Crystal record: SrCo2SiGe (I4mm)

This crystal was built from SrRh2SiGe (I4mm) by rearranging the Si and Ge atoms into a pattern of space group Cm, then relaxing it anew from a structure of space group I4mm, then replacing Rh by Co.

Method
The geometry is from PBEsol (our DFT code, 420 eV cutoff) under symmetry constraints. Values from the hybrid HSE06 (our DFT code), the machine-learned potential MACE-MPA-0 and r2SCAN (GPAW) follow a separate relaxation.

Computing times, on virtual CPUs of a shared AMD EPYC server
Method | k-points | One run
PBEsol (our DFT code) | 9×9×9 | 34 s on 1 CPU
r2SCAN (GPAW) | 9×9×9 | not given
TM (VASP) | 9×9×9 | not given
HSE06 (our DFT code) | 7×7×7 | 93 s on 2 CPUs
MACE-MPA-0 | n/a | under 1 s on 1 CPU
PBEsol+DMFT (w2dynamics) | 12×12×12 | not given
One run is the wall time to compute the 5-atom cell from scratch, at fixed geometry with those k-points, plus any analysis of its bands, orbitals and charges, which differs between methods. DMFT's k-points and times are for primitive cells, which can have fewer atoms, and one run covers its bands and all the iterations of its loop.

The properties listed below are for a state with no moment on Co. HSE06 tends to make a metal's bands too wide and its moments too large, so a GGA is often nearer to measurement. The density of states is a broadened average over interpolated bands, and can be 20% or more from the value at the Fermi level itself. A review of the runs doubts the volume per atom, density of states, formation energy, bulk modulus, shear modulus and highest phonon at Γ from HSE06 (our DFT code), as a missing or small moment may come from starting with too little spin, or none.

Structure
The crystal is tetragonal, I4mm (No. 107), with a = 3.930 Å, c = 10.612 Å. Its sites are Si 2a (0, 0, 0.3557); Ge 2a (0, 0, 0.6378); Sr 2a (0, 0, 0.9996); Co 4b (0, 1/2, 0.2545).

Properties
Property | PBEsol | HSE06 | MACE-MPA-0 | r2SCAN
Formation energy (eV/atom) | −0.530 | −0.265 | −0.473 | −0.414
Volume per atom (Å³) | 16.39 | 16.77 | 17.32 | 17.06
Bulk modulus (GPa) | 88 | 83 | 60 | n/a
Density of states at E_F (states/eV per atom) | 0.45 | 0.20 | n/a | 0.35
Shear modulus (GPa) | 64 | 70 | 42 | n/a
Debye temperature from elasticity (K) | 417 | 436 | 339 | n/a
Highest phonon at Γ (cm⁻¹) | 396 | 400 | 330 | n/a

It has no band gap in PBEsol. It has none in HSE06 either. Dynamical mean-field theory (PBEsol+DMFT in w2dynamics; U = 7.3 eV and J = 0.88 eV on Co d) describes the paramagnet at 600 K. Such results depend on U and J. The paramagnet is a Fermi liquid. It has a mass enhancement of 1.2 and no large unscreened d moment.

Stability
At 0 K, PBEsol finds no imaginary vibration at the zone centre.